Relaxed structures: HfTaSe4

Sheets with different numbers of (100) layers were taken from layered HfTaSe4, stacked as in the bulk. Indices refer to the conventional cell of the ordered crystal (C2/m). On the hexagonal axes of the simpler crystal in which Ta and Hf aren't told apart, (100) is of the type {0001}. Each sheet stands free in vacuum, and its atoms and in-plane lattice relaxed.

A sheet of HfTaSe4 (C2/m), 3 layers, relaxed in PBE+D3(BJ) (VASP):
18
Lattice="6.204 0 0 0 3.5641 0 0 0 28.462" pbc="T T F"
Se 2.113 0 6.5
Se 5.128 1.782 6.482
Hf 0.007 0 8.118
Ta 3.106 1.782 8.141
Se 4.114 0 9.757
Se 1.077 1.782 9.76
Se 2.048 0 12.596
Se 5.224 1.782 12.604
Ta 0.024 0 14.231
Hf 3.126 1.782 14.231
Se 4.204 0 15.866
Se 1.028 1.782 15.858
Se 2.138 0 18.705
Se 5.176 1.782 18.702
Hf 0.042 0 20.344
Ta 3.146 1.782 20.321
Se 4.14 0 21.962
Se 1.124 1.782 21.98
